Relaxed structures: GeBiInTe4

In a sheet of GeBiInTe4, every Te atom was replaced by S or Se. Each began in the structure of GeBiInTe4, and the atoms and the in-plane lattice relaxed within its symmetry.

A sheet of GeBiInS4, relaxed in PBE (GPAW):
7
Lattice="3.8842 0 0 -1.9421 3.3638 0 0 0 22.6857" pbc="T T F"
S 0 0 6.445
In 0 2.243 7.654
S 1.942 1.121 9.41
Bi 0 0 11.353
S 0 2.243 12.905
Ge 1.942 1.121 15.265
S 0 0 16.422

A sheet of GeBiInSe4, relaxed in PBE (GPAW):
7
Lattice="4.0371 0 0 -2.0185 3.4962 0 0 0 23.1862" pbc="T T F"
Se 0 0 6.452
In 0 2.331 7.782
Se 2.019 1.165 9.618
Bi 0 0 11.632
Se 0 2.331 13.292
Ge 2.019 1.165 15.584
Se 0 0 16.848
